Trigonal Sn5Se6Te4 from first principles

Sn5Se6Te4 was modelled from Hf5Se6Te4 (P3m1; itself made from HfSe2 by substitution) by replacing Hf by Sn.

rev-vdW-DF2: plane-wave DFT (VASP), gave the structure
r2SCAN: meta-GGA DFT (VASP), at the rev-vdW-DF2 geometry

Computing times, on virtual CPUs of a shared server
Method | k-points | One run
rev-vdW-DF2 (VASP) | 9×9×1 | 2.6 min on 8 CPUs
r2SCAN (VASP) | 9×9×1 | 30 min on 2 CPUs
HSE06 (VASP) | 5×5×1 | 16 min on 12 CPUs
One run is the wall time to compute the 15-atom cell from scratch, at fixed geometry with those k-points, plus any analysis of its bands, orbitals and charges, which differs between methods.

The density of states is a broadened average over interpolated bands, and can be 20% or more from the value at the Fermi level itself.

Method | Formation energy (eV/atom) | Volume per atom (Å³) | Density of states within 0.4 eV of E_F (states/eV per atom)
rev-vdW-DF2 | −0.222 | 28.31 | 0.40
r2SCAN | n/a | n/a | 0.30

It has no band gap in rev-vdW-DF2, and the states at the Fermi level are mainly Te p and Se p.

Trigonal, P3m1 (No. 156), with a = 3.956 Å, c = 31.335 Å
Se 1a (0, 0, 0.1488), 1c (2/3, 1/3, 0.0620), 1c (2/3, 1/3, 0.2497), 1a (0, 0, 0.5430), 1c (2/3, 1/3, 0.4559), 1c (2/3, 1/3, 0.6441)
Te 1a (0, 0, 0.3454), 1a (0, 0, 0.7369), 1a (0, 0, 0.9505), 1c (2/3, 1/3, 0.8576)
Sn 1b (1/3, 2/3, 0.0116), 1b (1/3, 2/3, 0.1991), 1b (1/3, 2/3, 0.4055), 1b (1/3, 2/3, 0.5933), 1b (1/3, 2/3, 0.7966)